Li2PdSe2 (Immm)

Li2PdSe2 was modelled from Li2PdO2 (Immm) by replacing O by Se.

How was it computed?
Structure relaxed by PBE in the program VASP. Also run on that structure: the hybrid r2SCAN0 (our DFT code). Relaxed separately: the machine-learned potential SevenNet-l3i5 and r2SCAN (our DFT code).

Computing times, on virtual CPUs of a shared Intel Xeon (Granite Rapids) server
Method | k-points | One run
PBE (VASP) | 7×7×7 | not given
r2SCAN (our DFT code) | 7×7×7 | 33 s on 1 CPU
r2SCAN0 (our DFT code) | 4×4×4 | 3.7 min on 1 CPU
SevenNet-l3i5 | n/a | under 1 s on 1 CPU
One run is the wall time to compute the 5-atom cell from scratch, at fixed geometry with those k-points, plus any analysis of its bands, orbitals and charges, which differs between methods.

A machine-learned potential finds that this structure, once disturbed, distorts and gains at least 55 meV per atom. The r2SCAN0 k-mesh misses a band edge, which was reached by a step of 0.22 eV along the PBE bands. In PBE, the conduction edge lies off the points of symmetry and was only roughly located, which at times puts the electron mass 10% or more off.

Where are the atoms?
The crystal is orthorhombic (Immm). Its primitive cell in extended XYZ format, in Å:
5
Lattice="0 0 -3.7568 0 -4.9086 0 -5.8518 2.4543 1.8784" pbc="T T T"
Li -3.613 0 0
Li -2.239 -2.454 -1.878
Se -4.221 -2.454 0
Se -1.631 0 -1.878
Pd 0 0 0

Li has 4 Se at 2.53 to 2.73 Å; Pd has 4 Se at 2.49 Å.

What does the calculation predict?
Property | Method and value
Band gap (eV) | PBE gives 0.32, r2SCAN0 gives 2.09, r2SCAN gives 0.60
Formation energy (eV/atom) | PBE gives −0.803, SevenNet-l3i5 gives −0.813, r2SCAN gives −0.905
Volume per atom (Å³) | PBE gives 21.58, SevenNet-l3i5 gives 21.30, r2SCAN gives 21.27
Harmonic-mean electron mass (m_e) | PBE gives 0.284, r2SCAN gives 0.316
Highest TO phonon at Γ (cm⁻¹) | PBE gives 411, SevenNet-l3i5 gives 417, r2SCAN gives 421

In PBE the gap is indirect; the valence edge is mainly Pd d and Se p.

What is known of its stability?
At 0 K, PBE finds it unstable against strain.